Crystal record: In2ZrCl6 (C2/m)

The starting structure is a calculated one from the Open Quantum Materials Database.

PBEsol: plane-wave DFT (VASP), gave the structure
HSE06: hybrid DFT (VASP), at the PBEsol geometry
r2SCAN: meta-GGA DFT (VASP), at the PBEsol geometry

Computing times, on virtual CPUs of a shared AMD EPYC server
Method | k-points | One run
PBEsol (VASP) | 5×5×5 | 3.8 min on 1 CPU
r2SCAN (VASP) | 5×5×5 | 4.8 min on 2 CPUs
HSE06 (VASP) | 3×3×3 | 9.4 min on 16 CPUs
One run is the wall time to compute the 9-atom cell from scratch, at fixed geometry with those k-points, plus any analysis of its bands, orbitals and charges, which differs between methods. Semilocal runs correct the energies, forces and stresses of HSE06 (VASP) for a coarse k-mesh, and a single run's time leaves them out.

The HSE06 k-mesh is coarse, which can put its gap about 0.05 eV off.

The crystal is monoclinic (C2/m). Its primitive cell in POSCAR format:
In2ZrCl6
1.0
6.057 -3.5093 -0.0309
6.057 3.5093 -0.0309
-0.1114 0 5.82
Cl Zr In
6 1 2
Direct
0.1683 0.1683 0.2441
0.8317 0.8317 0.7559
0.8334 0.3337 0.7654
0.1666 0.6663 0.2346
0.6663 0.1666 0.2346
0.3337 0.8334 0.7654
0 0 0
0.3286 0.3286 0.8292
0.6714 0.6714 0.1708

Zr has 6 Cl at 2.46 Å; In has 3 Cl at 3.11 to 3.14 Å.

At 0 K, PBEsol finds it unstable, with imaginary vibration at the zone centre (down to 42i cm⁻¹). The machine-learned potential PET-MAD-S 1.6 relaxes the crystal into a higher symmetry, or very nearly so.

Property | Method and value
Band gap (eV) | PBEsol gives 2.37, HSE06 gives 3.30, r2SCAN gives 2.68
Formation energy (eV/atom) | PBEsol gives −1.415
Volume per atom (Å³) | PBEsol gives 27.49
Harmonic-mean electron mass (m_e) | PBEsol gives 0.876, HSE06 gives 0.852, r2SCAN gives 0.922
Long-wavelength refractive index | PBEsol gives 2.08
Highest TO phonon at Γ (cm⁻¹) | PBEsol gives 324

In PBEsol the gap is indirect; the valence edge is mainly Cl p and In s; the conduction edge is mainly Zr d.